Relaxed structures from a DFT study of B on P's site in AlP (F-43m)

They can include metastable forms and reference structures, such as a clean host or a free molecule. Learned potentials proposed many of the starting structures, and made any amorphous part.

A periodic cell (Al27BP26, charge -2), relaxed in r2SCAN:
54
Lattice="-8.2175 0 8.2175 0 8.2175 8.2175 -8.2175 8.2175 0" pbc="T T T"
Al -5.476 2.743 2.74
Al -10.926 8.207 2.748
Al -8.226 5.508 2.75
P -4.106 4.123 4.109
P -6.822 6.881 4.08
P -9.568 9.616 4.089
Al -8.225 8.207 5.449
Al -8.216 2.741 5.52
Al -5.502 5.488 5.475
Al -13.683 8.207 5.508
Al -10.954 10.948 5.477
P -4.102 6.856 6.84
P -6.849 9.59 6.836
P -9.586 12.342 6.845
P -6.804 4.084 6.875
P -9.577 6.841 6.853
P -12.341 9.617 6.865
Al -10.914 2.741 8.215
Al -8.215 5.435 8.216
Al -13.682 5.508 8.206
Al -10.98 8.207 8.207
Al -5.475 8.218 8.216
Al -8.215 10.963 8.215
Al -10.954 13.705 8.24
Al -16.246 8.394 8.405
Al -13.856 10.777 8.383
P -12.349 12.303 9.549
P -9.557 4.085 9.627
P -6.845 6.839 9.587
P -12.35 6.881 9.61
B -15.066 9.615 9.583
P -9.594 9.59 9.582
P -4.096 9.589 9.59
P -6.846 12.344 9.586
P -9.56 15.096 9.562
Al -13.883 8.398 10.765
Al -16.267 10.777 10.791
Al -10.956 5.487 10.931
Al -8.215 8.218 10.957
Al -10.991 10.959 10.959
Al -13.691 13.654 10.958
P -9.59 6.855 12.33
P -12.359 9.556 12.29
P -6.842 9.589 12.338
P -15.101 12.303 12.297
P -9.581 12.313 12.325
P -12.328 15.059 12.322
Al -10.955 8.257 13.694
Al -13.69 10.96 13.656
Al -16.407 13.705 13.695
Al -10.953 13.685 13.697
P -9.55 9.553 15.1
P -12.326 12.314 15.068
P -15.088 15.096 15.091

A periodic cell (Al27BP26), relaxed in r2SCAN:
54
Lattice="-8.2175 0 8.2175 0 8.2175 8.2175 -8.2175 8.2175 0" pbc="T T T"
Al -2.712 0.007 2.716
P -9.505 9.595 4.034
P -4.107 4.093 4.104
P -6.841 6.832 4.102
Al -5.498 0.007 5.495
Al -2.739 2.75 5.476
Al -10.952 5.492 5.479
Al -5.477 5.472 5.481
Al -8.192 8.222 5.461
P -4.107 6.836 6.847
P -9.598 6.889 6.836
P -6.836 9.595 6.841
P -9.585 12.308 6.845
P -6.869 4.114 6.865
P -12.402 9.594 6.923
Al -10.929 2.732 8.2
Al -8.229 5.52 8.206
Al -10.977 8.223 8.242
Al -5.467 8.223 8.21
Al -8.212 10.945 8.222
Al -10.958 13.689 8.214
Al -16.311 8.309 8.32
Al -5.689 2.74 8.409
P -9.555 4.105 9.571
P -12.337 6.84 9.595
P -6.843 6.87 9.587
B -15.06 9.456 9.581
P -9.595 9.596 9.597
P -4.096 9.593 9.577
P -12.353 12.324 9.602
P -6.846 12.318 9.586
P -9.577 15.056 9.576
Al -16.224 10.956 10.769
Al -13.817 8.311 10.855
Al -10.951 5.473 10.953
Al -5.458 5.521 10.971
Al -8.223 8.223 10.962
Al -5.479 10.944 10.951
Al -10.977 10.953 10.975
Al -8.221 13.691 10.958
P -9.585 6.836 12.324
P -12.339 9.553 12.311
P -6.856 9.596 12.331
P -15.036 12.328 12.308
P -9.596 12.327 12.333
P -12.307 15.107 12.34
Al -10.955 8.219 13.694
Al -13.669 10.951 13.681
Al -8.237 10.951 13.713
Al -16.433 13.69 13.689
P -9.568 9.55 15.079
P -12.308 12.326 15.059
P -15.067 15.049 15.067
Al -13.688 13.689 16.431

A periodic cell (Al27BP26, atomic moments summing to 1 μB), relaxed in r2SCAN:
54
Lattice="-8.2175 0 8.2175 0 8.2175 8.2175 -8.2175 8.2175 0" pbc="T T T"
Al -8.207 5.512 2.734
P -4.106 4.11 4.107
P -6.824 6.876 4.095
P -9.575 9.557 4.1
Al -2.736 2.752 5.479
Al -10.955 5.481 5.477
Al -5.476 5.477 5.481
Al -8.202 8.201 5.488
Al -2.735 8.212 5.479
P -6.844 4.077 6.862
P -9.581 6.839 6.853
P -4.106 6.844 6.852
P -12.334 9.556 6.855
P -6.844 9.591 6.853
P -9.58 12.326 6.851
Al -13.697 5.512 8.226
Al -8.214 5.458 8.218
Al -10.948 8.203 8.231
Al -5.477 8.213 8.219
Al -8.207 10.96 8.226
Al -10.952 13.696 8.217
Al -8.149 0.193 8.267
Al -13.793 10.836 8.281
P -9.562 4.071 9.592
P -6.846 6.84 9.584
P -12.343 6.881 9.61
B -15.043 9.521 9.605
P -9.579 9.591 9.588
P -4.112 9.591 9.584
P -12.354 12.284 9.579
P -6.845 12.345 9.588
P -9.557 15.11 9.567
Al -2.746 8.206 10.946
Al -13.756 8.385 10.908
Al -16.354 10.835 10.871
Al -5.48 10.961 10.95
Al -10.952 5.478 10.955
Al -8.213 8.213 10.953
Al -10.948 10.96 10.963
Al -13.698 13.675 10.951
P -9.581 6.844 12.325
P -12.304 9.604 12.346
P -6.848 9.592 12.317
P -15.067 12.288 12.303
P -9.581 12.353 12.312
P -12.331 15.054 12.316
Al -5.485 8.205 13.681
Al -13.683 10.96 13.705
Al -8.226 10.967 13.679
Al -16.431 13.697 13.696
P -9.602 9.612 15.046
P -12.334 12.353 15.071
P -15.077 15.105 15.087
Al -10.966 10.966 16.426

A periodic cell (Al64BP63, charge -2), relaxed in r2SCAN:
128
Lattice="-10.9567 0 10.9567 0 10.9567 10.9567 -10.9567 10.9567 0" pbc="T T T"
Al -5.469 2.734 2.738
Al -8.22 5.486 2.737
Al -10.961 8.246 2.744
Al -13.664 10.95 2.745
P -4.105 4.109 4.109
P -6.849 6.854 4.108
P -9.569 9.615 4.08
P -12.302 12.345 4.085
Al -10.961 10.95 5.447
Al -8.219 2.734 5.489
Al -10.959 5.478 5.485
Al -5.481 5.477 5.476
Al -8.236 8.237 5.458
Al -16.43 10.95 5.484
Al -13.678 13.679 5.46
P -9.58 6.846 6.848
P -4.109 6.849 6.848
P -12.325 9.585 6.847
P -6.849 9.588 6.842
P -15.065 12.33 6.848
P -9.589 12.325 6.836
P -12.326 15.065 6.844
P -6.847 4.109 6.852
Al -13.694 5.472 8.22
Al -8.233 5.457 8.238
Al -10.959 8.208 8.215
Al -5.481 8.221 8.22
Al -13.7 10.95 8.214
Al -8.222 10.958 8.208
Al -16.453 13.679 8.236
Al -10.954 13.691 8.208
Al -13.693 16.433 8.22
Al -10.956 2.737 8.255
Al -19.168 10.95 8.25
P -9.562 4.079 9.617
P -12.322 6.841 9.591
P -6.847 6.844 9.587
P -15.066 9.584 9.589
P -9.587 9.584 9.586
P -4.104 9.588 9.588
P -17.828 12.345 9.612
P -12.328 12.324 9.586
P -6.847 12.323 9.587
P -15.069 15.066 9.587
P -9.588 15.065 9.586
P -12.325 17.81 9.588
Al -13.66 2.737 10.958
Al -10.957 5.44 10.957
Al -16.429 5.478 10.955
Al -19.169 8.246 10.953
Al -13.698 8.208 10.955
Al -8.22 8.205 10.96
Al -16.466 10.95 10.952
Al -10.959 10.951 10.955
Al -5.468 10.957 10.961
Al -13.705 13.691 10.959
Al -8.215 13.695 10.955
Al -16.454 16.414 10.973
Al -10.953 16.443 10.96
Al -13.676 19.193 10.975
Al -21.731 11.131 11.141
Al -19.347 13.513 11.133
P -15.065 6.846 12.333
P -9.586 6.835 12.327
P -17.833 9.615 12.344
P -12.327 9.584 12.327
P -6.846 9.584 12.327
B -20.545 12.334 12.326
P -15.077 12.325 12.324
P -9.587 12.324 12.327
P -4.096 12.324 12.329
P -17.832 15.037 12.303
P -12.327 15.065 12.326
P -6.847 15.065 12.328
P -15.065 17.803 12.32
P -9.587 17.816 12.327
P -12.299 20.571 12.309
P -12.297 4.079 12.351
Al -19.357 11.133 13.512
Al -21.738 13.513 13.522
Al -13.676 5.457 13.681
Al -16.455 8.237 13.678
Al -10.953 8.205 13.694
Al -13.705 10.958 13.692
Al -8.214 10.951 13.699
Al -16.469 13.695 13.697
Al -10.958 13.695 13.698
Al -19.172 16.398 13.698
Al -13.701 16.435 13.699
Al -16.431 19.165 13.699
P -17.836 12.304 15.034
P -20.567 15.036 15.037
P -12.327 6.844 15.067
P -15.071 9.588 15.065
P -9.587 9.584 15.068
P -12.326 12.324 15.067
P -6.846 12.324 15.068
P -15.068 15.059 15.063
P -9.586 15.065 15.067
P -17.807 17.798 15.064
P -12.325 17.802 15.065
P -15.064 20.541 15.066
Al -13.694 8.221 16.433
Al -16.457 10.975 16.413
Al -10.952 10.957 16.446
Al -19.173 13.695 16.4
Al -13.699 13.695 16.441
Al -21.897 16.414 16.416
Al -16.435 16.429 16.435
Al -19.171 19.165 16.439
Al -13.695 19.169 16.436
P -12.325 9.588 17.81
P -15.065 12.318 17.805
P -9.584 12.324 17.818
P -17.807 15.059 17.802
P -12.322 15.059 17.81
P -20.55 17.803 17.805
P -15.065 17.799 17.806
P -17.805 20.541 17.807
Al -13.674 10.974 19.197
Al -16.43 13.694 19.171
Al -19.171 16.435 19.169
Al -21.895 19.193 19.195
Al -16.434 19.169 19.175
P -15.061 15.059 20.548
P -17.805 17.802 20.546
P -12.294 12.303 20.576
P -20.562 20.571 20.572

A periodic cell (Al64BP63, atomic moments summing to 1 μB), relaxed in r2SCAN:
128
Lattice="-10.9567 0 10.9567 0 10.9567 10.9567 -10.9567 10.9567 0" pbc="T T T"
Al -5.486 5.487 0
Al -8.22 5.486 2.736
Al -2.725 5.454 2.734
Al -5.49 8.232 2.742
Al -10.947 8.254 2.734
P -4.105 4.1 4.107
P -6.847 6.849 4.11
P -9.564 9.617 4.093
P -12.299 12.3 4.084
Al -10.957 5.488 5.469
Al -5.478 5.474 5.477
Al -13.695 8.219 5.475
Al -8.214 8.228 5.473
Al -2.736 8.205 5.476
Al -10.943 10.941 5.481
Al -5.472 10.953 5.486
Al -13.681 13.693 5.465
Al -10.953 16.41 5.465
P -6.848 4.101 6.849
P -9.584 6.844 6.85
P -4.107 6.838 6.849
P -15.066 12.315 6.848
P -12.325 15.057 6.847
P -12.326 9.584 6.852
P -6.842 9.582 6.855
P -9.583 12.324 6.852
Al -5.494 2.736 8.231
Al -13.698 5.482 8.216
Al -8.222 5.457 8.227
Al -16.438 8.219 8.219
Al -10.955 8.212 8.22
Al -5.479 8.205 8.222
Al -13.691 10.952 8.226
Al -8.216 10.951 8.22
Al -2.743 10.955 8.212
Al -10.951 13.692 8.22
Al -5.482 13.696 8.221
Al -13.693 16.432 8.221
Al -8.218 16.443 8.226
P -9.593 4.072 9.608
P -12.325 6.844 9.591
P -6.851 6.829 9.59
P -15.068 9.586 9.591
P -9.586 9.581 9.591
P -4.109 9.584 9.584
P -17.834 12.301 9.61
P -12.324 12.328 9.591
P -6.851 12.325 9.591
P -15.069 15.056 9.589
P -9.589 15.07 9.591
P -12.324 17.809 9.588
Al -10.891 0.179 11
Al -10.96 5.463 10.955
Al -13.696 8.213 10.959
Al -8.219 8.206 10.957
Al -2.722 8.237 10.956
Al -19.18 8.254 10.967
Al -16.441 10.945 10.973
Al -10.956 10.952 10.958
Al -5.48 10.952 10.955
Al -19.282 13.58 11.021
Al -13.695 13.692 10.964
Al -8.219 13.698 10.958
Al -16.453 16.407 10.96
Al -10.953 16.444 10.962
P -12.292 4.061 12.327
P -15.064 6.844 12.331
P -9.589 6.836 12.325
P -12.323 9.581 12.327
P -6.852 9.582 12.323
B -20.525 12.238 12.343
P -15.065 12.324 12.332
P -9.588 12.325 12.326
P -4.111 12.326 12.32
P -17.85 15.01 12.323
P -12.324 15.069 12.325
P -6.851 15.069 12.327
P -15.067 17.802 12.321
P -9.587 17.821 12.327
P -12.287 20.596 12.304
P -17.834 9.627 12.354
Al -21.827 13.58 13.613
Al -10.957 8.205 13.695
Al -5.481 8.213 13.692
Al -2.738 10.947 13.682
Al -13.695 10.951 13.697
Al -8.219 10.953 13.694
Al -19.238 11.114 13.656
Al -16.436 13.693 13.706
Al -10.956 13.698 13.694
Al -5.479 13.693 13.69
Al -19.176 16.417 13.694
Al -13.69 16.442 13.695
P -20.54 15.017 15.034
P -12.323 6.828 15.062
P -15.061 9.582 15.071
P -9.59 9.582 15.06
P -17.786 12.331 15.088
P -12.324 12.325 15.062
P -6.852 12.328 15.06
P -15.063 15.075 15.063
P -9.587 15.07 15.062
P -17.81 17.799 15.059
P -12.319 17.823 15.055
P -15.067 20.542 15.06
Al -8.221 8.211 16.43
Al -10.959 10.951 16.432
Al -5.484 10.954 16.426
Al -19.161 13.694 16.443
Al -13.696 13.696 16.428
Al -8.223 13.694 16.432
Al -16.436 16.438 16.434
P -12.33 9.583 17.802
P -15.065 12.333 17.805
P -9.594 12.327 17.8
P -17.803 15.076 17.813
P -12.332 15.078 17.791
P -20.547 17.801 17.803
P -15.067 17.809 17.803
P -17.807 20.54 17.798
Al -10.957 8.234 19.186
Al -8.229 10.945 19.168
Al -10.972 13.702 19.161
P -12.343 12.339 20.523
P -15.074 15.077 20.542
P -17.814 17.824 20.553
P -20.56 20.588 20.571
Al -13.701 13.7 21.902

A periodic cell (Al64BP63, charge -1, atomic moments summing to 0.5 μB), relaxed in r2SCAN:
128
Lattice="-10.9567 0 10.9567 0 10.9567 10.9567 -10.9567 10.9567 0" pbc="T T T"
Al -10.959 8.235 2.739
Al -5.494 8.223 2.734
Al -13.653 10.958 2.726
P -12.243 12.351 4.031
P -4.097 4.103 4.102
P -6.846 6.837 4.112
P -9.572 9.588 4.098
Al -10.947 10.955 5.445
Al -13.656 13.683 5.44
Al -5.476 5.465 5.479
Al -13.693 8.222 5.476
Al -8.223 8.22 5.468
Al -2.739 8.213 5.476
Al -16.431 10.957 5.479
P -4.109 6.84 6.848
P -12.326 9.602 6.839
P -6.847 9.581 6.848
P -15.065 12.335 6.848
P -9.581 12.328 6.833
P -12.32 15.06 6.839
P -6.854 4.104 6.857
P -9.589 6.846 6.851
Al -10.972 2.734 8.246
Al -13.696 5.479 8.218
Al -8.231 5.466 8.234
Al -16.437 8.222 8.221
Al -10.958 8.227 8.21
Al -5.478 8.213 8.22
Al -13.699 10.957 8.218
Al -8.217 10.959 8.208
Al -10.95 13.688 8.208
Al -13.7 16.421 8.216
Al -10.952 19.176 8.228
Al -19.184 10.955 8.251
Al -16.476 13.683 8.256
P -9.596 4.104 9.61
P -6.851 6.843 9.59
P -12.337 6.869 9.58
P -15.081 9.604 9.592
P -9.585 9.592 9.586
P -4.106 9.582 9.587
P -12.328 12.331 9.587
P -6.845 12.326 9.585
P -15.077 15.059 9.594
P -9.588 15.062 9.585
P -12.329 17.792 9.584
P -17.888 12.35 9.666
Al -13.658 2.733 10.947
Al -10.972 5.487 10.944
Al -16.43 5.475 10.954
Al -19.172 8.235 10.957
Al -13.706 8.229 10.956
Al -8.219 8.216 10.959
Al -16.477 10.957 10.971
Al -10.958 10.958 10.956
Al -5.467 10.96 10.957
Al -13.708 13.688 10.964
Al -8.214 13.695 10.955
Al -16.456 16.419 10.97
Al -10.954 16.435 10.96
Al -13.68 19.18 10.962
Al -21.767 11.064 11.074
Al -19.387 13.634 11.142
P -12.289 4.094 12.328
P -15.063 6.846 12.327
P -9.587 6.847 12.327
P -12.328 9.592 12.329
P -6.846 9.592 12.324
B -20.545 12.238 12.326
P -15.084 12.328 12.333
P -9.587 12.328 12.327
P -4.09 12.327 12.32
P -17.842 15.051 12.326
P -12.33 15.062 12.326
P -6.844 15.062 12.327
P -15.068 17.803 12.327
P -9.587 17.808 12.327
P -12.302 20.555 12.302
P -17.83 9.598 12.35
Al -21.699 13.634 13.511
Al -19.32 11.065 13.578
Al -13.675 5.463 13.682
Al -10.954 8.216 13.694
Al -5.467 8.229 13.698
Al -13.707 10.96 13.697
Al -8.215 10.958 13.698
Al -16.471 13.69 13.707
Al -10.96 13.695 13.699
Al -5.466 13.688 13.689
Al -19.158 16.444 13.71
Al -13.7 16.432 13.7
Al -8.22 16.435 13.693
P -17.828 12.293 15.045
P -20.535 15.062 15.045
P -12.323 6.843 15.063
P -15.069 9.582 15.066
P -9.589 9.592 15.067
P -12.33 12.326 15.068
P -6.846 12.331 15.066
P -15.074 15.061 15.063
P -9.586 15.062 15.069
P -17.793 17.826 15.074
P -12.327 17.805 15.064
P -15.05 20.561 15.061
Al -8.215 8.228 16.444
Al -16.45 10.962 16.422
Al -10.957 10.959 16.445
Al -19.158 13.691 16.408
Al -13.703 13.696 16.439
Al -8.224 13.688 16.445
Al -21.901 16.423 16.42
Al -16.434 16.436 16.436
Al -10.961 16.433 16.437
P -12.327 9.581 17.805
P -15.065 12.318 17.805
P -9.593 12.327 17.82
P -17.802 15.063 17.803
P -12.327 15.063 17.808
P -20.541 17.802 17.802
P -15.065 17.81 17.805
P -17.804 20.559 17.815
Al -13.681 10.962 19.187
Al -16.427 13.696 19.171
Al -19.169 16.433 19.173
P -15.056 15.061 20.547
P -17.803 17.805 20.546
P -12.302 12.292 20.564
P -20.559 20.544 20.554

A periodic cell (Al27BP26, charge -1, atomic moments summing to 0.5 μB), relaxed in r2SCAN:
54
Lattice="-8.2175 0 8.2175 0 8.2175 8.2175 -8.2175 8.2175 0" pbc="T T T"
Al -2.737 5.47 2.736
Al -10.927 8.216 2.737
Al -8.22 5.484 2.751
P -4.109 4.096 4.109
P -6.829 6.85 4.099
P -9.53 9.615 4.051
Al -8.211 8.215 5.445
Al -8.226 2.737 5.518
Al -10.956 5.481 5.482
Al -5.483 5.471 5.482
Al -13.7 8.214 5.518
Al -2.74 8.221 5.482
Al -10.957 10.947 5.48
Al -8.213 13.688 5.478
P -9.595 6.877 6.84
P -6.843 9.589 6.83
P -6.839 4.105 6.88
P -4.113 6.843 6.856
P -12.382 9.615 6.91
P -9.585 12.312 6.85
Al -10.93 2.733 8.204
Al -13.691 5.486 8.212
Al -8.232 5.487 8.203
Al -10.984 8.217 8.225
Al -5.48 8.221 8.219
Al -8.212 10.941 8.222
Al -10.958 13.686 8.225
Al -16.309 8.314 8.359
Al -13.88 10.897 8.42
P -9.565 4.103 9.588
P -12.333 6.846 9.601
P -6.846 6.847 9.589
B -15.065 9.505 9.587
P -9.598 9.588 9.597
P -4.097 9.589 9.585
P -12.347 12.323 9.593
P -6.847 12.325 9.589
P -9.58 15.062 9.578
Al -13.822 8.316 10.82
Al -16.249 10.897 10.761
Al -8.213 8.219 10.962
Al -5.483 10.942 10.959
Al -10.979 10.953 10.976
Al -13.68 13.706 10.978
P -9.584 6.845 12.324
P -12.346 9.549 12.304
P -6.852 9.588 12.35
P -15.07 12.321 12.3
P -9.588 12.321 12.339
P -12.316 15.095 12.341
Al -13.683 10.953 13.664
P -9.564 9.548 15.091
P -12.324 12.321 15.061
P -15.085 15.065 15.078

A periodic cell (Al27BP26, net moment 2 μB), relaxed in HSE06:
54
Lattice="-8.2175 0 8.2175 0 8.2175 8.2175 -8.2175 8.2175 0" pbc="T T T"
Al -8.204 5.516 2.734
P -4.104 4.108 4.109
P -6.817 6.873 4.099
P -9.566 9.56 4.095
Al -2.736 2.745 5.478
Al -10.954 5.481 5.476
Al -5.475 5.473 5.479
Al -8.198 8.196 5.485
Al -2.734 8.207 5.479
P -4.104 6.84 6.85
P -9.584 12.326 6.846
P -6.85 4.087 6.857
P -9.585 6.848 6.854
P -12.341 9.56 6.861
P -6.846 9.59 6.853
Al -13.696 5.516 8.23
Al -8.216 5.465 8.216
Al -10.955 8.199 8.237
Al -5.476 8.212 8.217
Al -8.209 10.96 8.225
Al -10.952 13.693 8.219
Al -8.161 0.167 8.252
Al -13.778 10.872 8.257
P -9.563 4.08 9.587
P -6.846 6.844 9.584
P -12.343 6.88 9.62
B -15.037 9.499 9.609
P -9.581 9.59 9.587
P -4.11 9.591 9.583
P -12.355 12.288 9.58
P -6.845 12.345 9.587
P -9.555 15.11 9.561
Al -2.74 8.204 10.942
Al -13.745 8.357 10.925
Al -16.373 10.874 10.892
Al -5.479 10.96 10.95
Al -10.952 5.473 10.954
Al -8.215 8.211 10.955
Al -10.951 10.956 10.963
Al -13.697 13.68 10.952
P -9.583 6.84 12.326
P -12.306 9.598 12.346
P -6.848 9.592 12.318
P -15.062 12.293 12.306
P -9.581 12.353 12.308
P -12.329 15.061 12.315
Al -5.488 8.203 13.684
Al -13.682 10.957 13.707
Al -8.227 10.965 13.678
Al -16.429 13.694 13.696
P -9.6 9.608 15.046
P -12.335 12.354 15.074
P -15.082 15.105 15.086
Al -10.964 10.964 16.425

A periodic cell (Al27BP26, charge -2), relaxed in HSE06:
54
Lattice="-8.2175 0 8.2175 0 8.2175 8.2175 -8.2175 8.2175 0" pbc="T T T"
Al -5.472 2.744 2.742
Al -8.223 5.504 2.747
Al -10.929 8.209 2.748
P -4.104 4.123 4.11
P -6.828 6.877 4.083
P -9.567 9.612 4.09
Al -8.215 2.74 5.514
Al -5.501 5.486 5.475
Al -13.684 8.209 5.504
Al -8.223 8.209 5.451
Al -10.955 10.944 5.476
P -4.103 6.853 6.842
P -6.849 9.591 6.839
P -9.587 12.337 6.843
P -6.813 4.088 6.871
P -9.579 6.843 6.851
P -12.34 9.611 6.865
Al -10.92 2.74 8.216
Al -8.215 5.44 8.216
Al -13.685 5.504 8.209
Al -10.978 8.208 8.208
Al -5.475 8.217 8.214
Al -8.217 10.961 8.214
Al -10.952 13.703 8.238
Al -16.249 8.392 8.401
Al -13.857 10.78 8.385
P -9.562 4.088 9.618
P -6.844 6.843 9.587
P -12.348 6.877 9.603
B -15.066 9.61 9.583
P -9.591 9.59 9.584
P -4.101 9.589 9.59
P -12.345 12.308 9.555
P -6.845 12.337 9.586
P -9.563 15.093 9.569
Al -13.879 8.397 10.769
Al -16.265 10.78 10.79
Al -10.956 5.487 10.931
Al -8.216 8.216 10.958
Al -10.986 10.961 10.959
Al -13.69 13.659 10.959
P -9.59 6.854 12.329
P -12.352 9.565 12.295
P -6.842 9.589 12.332
P -15.094 12.308 12.304
P -9.58 12.318 12.326
P -12.327 15.06 12.323
Al -10.955 8.251 13.694
Al -13.69 10.96 13.661
Al -16.41 13.704 13.696
Al -10.953 13.686 13.696
P -9.556 9.562 15.094
P -12.325 12.318 15.068
P -15.081 15.093 15.087

A periodic cell (Al27BP26), relaxed in HSE06:
54
Lattice="-8.2175 0 8.2175 0 8.2175 8.2175 -8.2175 8.2175 0" pbc="T T T"
Al -2.729 5.464 2.744
Al -10.916 8.223 2.706
P -9.478 9.607 4.004
P -4.109 4.086 4.106
P -6.837 6.823 4.109
Al -8.187 8.222 5.45
Al -5.503 0.004 5.507
Al -2.737 2.749 5.478
Al -10.953 5.492 5.479
Al -5.471 5.464 5.484
Al -0.005 5.463 5.469
Al -2.736 8.209 5.477
P -4.11 6.84 6.848
P -9.611 6.914 6.827
P -6.834 9.595 6.835
P -9.584 12.304 6.849
P -6.886 4.129 6.861
P -12.432 9.608 6.951
Al -8.242 5.543 8.193
Al -2.746 5.465 8.21
Al -10.992 8.223 8.248
Al -5.468 8.226 8.213
Al -8.211 10.935 8.223
Al -5.469 13.684 8.215
Al -16.334 8.262 8.291
Al -5.692 2.804 8.41
P -9.557 4.123 9.557
P -12.331 6.829 9.604
P -6.846 6.874 9.587
B -15.061 9.383 9.583
P -9.603 9.595 9.597
P -4.088 9.596 9.576
P -12.351 12.34 9.617
P -6.846 12.316 9.585
P -9.578 15.045 9.569
Al -8.001 2.805 10.767
Al -13.79 8.263 10.882
Al -5.48 10.937 10.948
Al -5.446 5.546 10.98
Al -8.222 8.228 10.961
Al -10.982 10.944 10.981
Al -8.22 13.684 10.959
P -9.581 6.839 12.321
P -12.34 9.545 12.315
P -6.855 9.596 12.338
P -15.019 12.347 12.31
P -9.599 12.327 12.331
P -12.295 15.132 12.347
Al -13.663 10.946 13.68
Al -8.244 10.946 13.712
P -9.567 9.543 15.076
P -12.308 12.326 15.06
P -15.072 15.037 15.061
Al -10.923 10.944 16.411

A periodic cell (Al27BP26, net moment 2 μB), relaxed in DD-RSH-CAM:
54
Lattice="-8.2175 0 8.2175 0 8.2175 8.2175 -8.2175 8.2175 0" pbc="T T T"
Al -8.204 5.516 2.734
P -4.104 4.109 4.109
P -6.818 6.873 4.099
P -9.567 9.559 4.095
Al -2.737 2.745 5.477
Al -10.954 5.481 5.476
Al -5.476 5.473 5.479
Al -8.198 8.196 5.485
Al -2.734 8.207 5.48
P -4.104 6.84 6.849
P -9.584 12.327 6.846
P -6.851 4.088 6.857
P -9.584 6.848 6.854
P -12.34 9.559 6.861
P -6.847 9.59 6.854
Al -13.696 5.515 8.229
Al -8.216 5.465 8.216
Al -10.954 8.199 8.237
Al -5.475 8.211 8.216
Al -8.209 10.96 8.225
Al -10.952 13.693 8.218
Al -8.163 0.166 8.25
Al -13.776 10.875 8.255
P -9.564 4.08 9.587
P -6.846 6.845 9.584
P -12.342 6.88 9.619
B -15.036 9.499 9.61
P -9.581 9.59 9.587
P -4.11 9.591 9.584
P -12.354 12.289 9.581
P -6.845 12.346 9.587
P -9.556 15.11 9.562
Al -2.74 8.204 10.942
Al -13.743 8.355 10.927
Al -16.376 10.876 10.894
Al -5.479 10.96 10.95
Al -10.953 5.473 10.954
Al -8.216 8.21 10.955
Al -10.95 10.956 10.963
Al -13.697 13.679 10.952
P -9.584 6.84 12.326
P -12.305 9.599 12.346
P -6.848 9.592 12.317
P -15.061 12.294 12.306
P -9.581 12.353 12.308
P -12.329 15.061 12.315
Al -5.488 8.202 13.684
Al -13.682 10.956 13.707
Al -8.227 10.965 13.678
Al -16.429 13.694 13.697
P -9.601 9.608 15.046
P -12.334 12.354 15.073
P -15.081 15.105 15.086
Al -10.964 10.964 16.425

A periodic cell (Al27BP26, charge -2), relaxed in DD-RSH-CAM:
54
Lattice="-8.2175 0 8.2175 0 8.2175 8.2175 -8.2175 8.2175 0" pbc="T T T"
Al -5.473 2.744 2.742
Al -8.224 5.503 2.747
Al -10.929 8.209 2.749
P -4.104 4.123 4.11
P -6.828 6.877 4.083
P -9.568 9.612 4.09
Al -8.216 2.74 5.514
Al -5.501 5.486 5.475
Al -13.683 8.209 5.504
Al -8.223 8.208 5.452
Al -10.955 10.944 5.476
P -4.103 6.854 6.842
P -6.849 9.591 6.839
P -9.587 12.338 6.843
P -6.813 4.088 6.871
P -9.579 6.842 6.851
P -12.34 9.611 6.865
Al -10.92 2.74 8.216
Al -8.215 5.44 8.216
Al -13.684 5.504 8.208
Al -10.978 8.208 8.208
Al -5.475 8.217 8.214
Al -8.217 10.961 8.214
Al -10.952 13.703 8.238
Al -16.25 8.39 8.401
Al -13.856 10.781 8.383
P -9.562 4.089 9.618
P -6.844 6.843 9.587
P -12.348 6.877 9.603
B -15.066 9.611 9.583
P -9.591 9.59 9.584
P -4.1 9.589 9.589
P -12.345 12.309 9.555
P -6.845 12.337 9.586
P -9.563 15.094 9.569
Al -13.878 8.396 10.77
Al -16.267 10.781 10.791
Al -10.956 5.487 10.931
Al -8.216 8.216 10.958
Al -10.986 10.961 10.959
Al -13.69 13.659 10.959
P -9.59 6.854 12.329
P -12.352 9.565 12.295
P -6.842 9.589 12.332
P -15.094 12.308 12.303
P -9.58 12.318 12.326
P -12.327 15.06 12.323
Al -10.955 8.251 13.694
Al -13.689 10.96 13.661
Al -16.41 13.704 13.696
Al -10.953 13.685 13.697
P -9.556 9.562 15.095
P -12.325 12.318 15.068
P -15.08 15.093 15.087

A periodic cell (Al27BP26), relaxed in DD-RSH-CAM:
54
Lattice="-8.2175 0 8.2175 0 8.2175 8.2175 -8.2175 8.2175 0" pbc="T T T"
Al -2.729 5.464 2.744
Al -10.916 8.224 2.706
P -9.478 9.607 4.004
P -4.109 4.086 4.105
P -6.838 6.823 4.111
Al -8.188 8.222 5.45
Al -5.503 0.004 5.507
Al -2.737 2.75 5.477
Al -10.953 5.492 5.479
Al -5.471 5.464 5.485
Al -0.005 5.463 5.468
Al -2.736 8.209 5.477
P -4.111 6.84 6.849
P -9.612 6.915 6.827
P -6.834 9.595 6.835
P -9.584 12.304 6.849
P -6.886 4.13 6.86
P -12.432 9.608 6.95
Al -8.242 5.543 8.192
Al -2.746 5.465 8.21
Al -10.992 8.224 8.248
Al -5.468 8.226 8.213
Al -8.211 10.935 8.223
Al -5.469 13.684 8.215
Al -16.337 8.259 8.287
Al -5.691 2.807 8.409
P -9.557 4.124 9.557
P -12.331 6.829 9.603
P -6.846 6.874 9.587
B -15.061 9.377 9.583
P -9.604 9.596 9.596
P -4.088 9.596 9.576
P -12.351 12.341 9.618
P -6.846 12.316 9.585
P -9.579 15.044 9.569
Al -8.002 2.807 10.767
Al -13.786 8.26 10.886
Al -5.48 10.937 10.948
Al -5.445 5.546 10.981
Al -8.221 8.228 10.961
Al -10.982 10.944 10.981
Al -8.22 13.684 10.958
P -9.581 6.839 12.321
P -12.34 9.545 12.316
P -6.855 9.596 12.338
P -15.019 12.348 12.31
P -9.599 12.328 12.331
P -12.295 15.133 12.347
Al -13.664 10.946 13.681
Al -8.243 10.946 13.711
P -9.568 9.543 15.076
P -12.308 12.326 15.06
P -15.072 15.036 15.06
Al -10.923 10.944 16.412
